Crystal record: Hf2VRh (P4/mmm)

This crystal was derived from Hf2VCo (P4/mmm; itself made from CoFe by substitution) by replacing Co by Rh.

The geometry is from PBEsol (VASP, 500 eV cutoff) under symmetry constraints. Single-point runs followed with r2SCAN (Quantum ESPRESSO). Values from the machine-learned potential MACE-MPA-0 follow a separate relaxation.

Computing times, on virtual CPUs of a shared server
Method | k-points | One run
PBEsol (VASP) | 12×12×6 | not given
r2SCAN (Quantum ESPRESSO) | 12×12×6 | 6.2 min on 8 CPUs
MACE-MPA-0 | n/a | under 1 s on 1 CPU
One run is the wall time to compute the 4-atom cell from scratch, at fixed geometry with those k-points, plus any analysis of its bands, orbitals and charges, which differs between methods.

The density of states is a broadened average over interpolated bands, and can be 20% or more from the value at the Fermi level itself. The Fermi velocity is from interpolated bands, which at times puts it 10 to 20% too low.

The crystal is tetragonal (P4/mmm). Its primitive cell in extended XYZ format, in Å:
4
Lattice="3.2046 0 0 0 3.2046 0 0 0 6.5479" pbc="T T T"
V 1.602 1.602 3.274
Rh 1.602 1.602 0
Hf 0 0 4.919
Hf 0 0 1.629

Property | Method and value
Formation energy (eV/atom) | PBEsol gives −0.424, MACE-MPA-0 gives −0.442
Volume per atom (Å³) | PBEsol gives 16.81, MACE-MPA-0 gives 17.70
Bulk modulus (GPa) | MACE-MPA-0 gives 147
Density of states at E_F (states/eV per atom) | PBEsol gives 1.05, r2SCAN gives 0.96
Mean Fermi velocity (10⁵ m/s) | PBEsol gives 3.2, r2SCAN gives 3.4

It has no band gap in PBEsol, and the states at the Fermi level are mainly V d and Hf d.

At 0 K, MACE-MPA-0 finds no imaginary vibration in a supercell of 16 atoms.